Relaxed structures: ScGa2AlO6

The amount of N in ScGa2AlO6 was varied, by putting it in place of one O atom (site 2 of 2) in cells of 20 and 10 atoms. In each cell the atoms and the lattice relaxed.

N substituting for O (site 2 of 2) in ScGa2AlO6 (R3), 8.33% N, spin-polarized, relaxed in PBEsol (VASP):
20
Lattice="-2.521 -4.392 -0.0449 2.5246 -4.3941 -0.0139 0.0539 2.9892 9.0081" pbc="T T T"
Sc -0.021 -5.871 0.28
O -0.815 -4.18 1.05
O 1.478 -3.043 1.061
N -0.6 -1.591 1.112
Ga 0.011 0.022 1.981
Ga 0.058 -2.865 2.552
O -1.763 -2.92 3.3
O 0.966 -4.402 3.353
O 0.91 -1.3 3.398
Al 0.042 -5.814 4.214
Sc 0.042 0.04 4.851
O -0.601 -4.481 5.566
O 1.753 -2.643 5.59
O -1.023 -1.538 5.571
Ga 0.047 -2.893 6.42
Ga 0.032 -5.816 7.024
O 0.883 -4.243 7.795
O -1.585 -2.961 7.831
O 0.75 -1.47 7.809
Al 0.012 0.002 8.734

N substituting for O (site 2 of 2) in ScGa2AlO6 (R3), 16.7% N, spin-polarized, relaxed in PBEsol (VASP):
10
Lattice="-2.5447 4.4341 0.0094 2.517 4.4181 0.0909 2.463 -1.5349 -4.4758" pbc="T T T"
Sc 2.441 1.409 -4.123
O 1.429 -0.167 -3.387
O 1.67 3.12 -3.339
N 1.835 5.738 -3.274
Ga -0.042 2.925 -2.517
Ga 2.521 4.433 -1.846
O 0.843 1.573 -1.083
O 0.686 4.385 -1.133
O 0.851 7.315 -0.992
Al -0.057 5.855 -0.183
